PbGeSSe (Pmc21)

PbGeSSe was derived from SnGeSSe (Pmc21; itself made from SnGeSe2 by substitution) by replacing Sn by Pb.

How was it computed?
The geometry is from PBEsol (VASP, 500 eV cutoff) under symmetry constraints. Single-point runs followed with the hybrid PBE0@PBE (GPAW) and GLLB-SC (GPAW). Values from the machine-learned potential MACE-MPA-0 follow a separate relaxation.

Computing times, on virtual CPUs of a shared server
Method | k-points | One run
PBEsol (VASP) | 10×10×4 | not given
GLLB-SC (GPAW) | 10×10×4 | 6.8 min on 2 CPUs
PBE0@PBE (GPAW) | 6×5×2 | 5.6 min on 4 CPUs
MACE-MPA-0 | n/a | under 1 s on 1 CPU
One run is the wall time to compute the 8-atom cell from scratch, at fixed geometry with those k-points, plus any analysis of its bands, orbitals and charges, which differs between methods.

Spin-orbit coupling is left out of the properties listed below, though the crystal holds Pb. The formation energy's elemental references include the S8 molecule. In PBEsol, the valence edge lies off the points of symmetry and was only roughly located, which at times puts the hole mass 10% or more off.

Where are the atoms?
The crystal is orthorhombic (Pmc21). Its primitive cell in POSCAR format:
PbGeSSe
1.0
4.0178 0 0
0 4.1656 0
0 0 11.2207
S Ge Se Pb
2 2 2 2
Direct
0 0.2145 0.8414
0 0.7855 0.3414
0 0.1624 0.6345
0 0.8376 0.1345
0.5 0.2443 0.1301
0.5 0.7557 0.6301
0.5 0.3256 0.3939
0.5 0.6744 0.8939

What does the calculation predict?
Property | Method and value
Band gap (eV) | PBEsol gives 0.73, PBE0@PBE gives 1.80, GLLB-SC gives 1.53
Formation energy (eV/atom) | PBEsol gives −0.404, MACE-MPA-0 gives −0.389
Volume per atom (Å³) | PBEsol gives 23.47, MACE-MPA-0 gives 25.87
Bulk modulus (GPa) | MACE-MPA-0 gives 27
Harmonic-mean hole mass (m_e) | PBEsol gives 0.83

In PBEsol the gap is indirect; the valence edge is mainly Se p and S p.

What is known of its stability?
At 0 K, MACE-MPA-0 finds no imaginary vibration in a supercell of 32 atoms.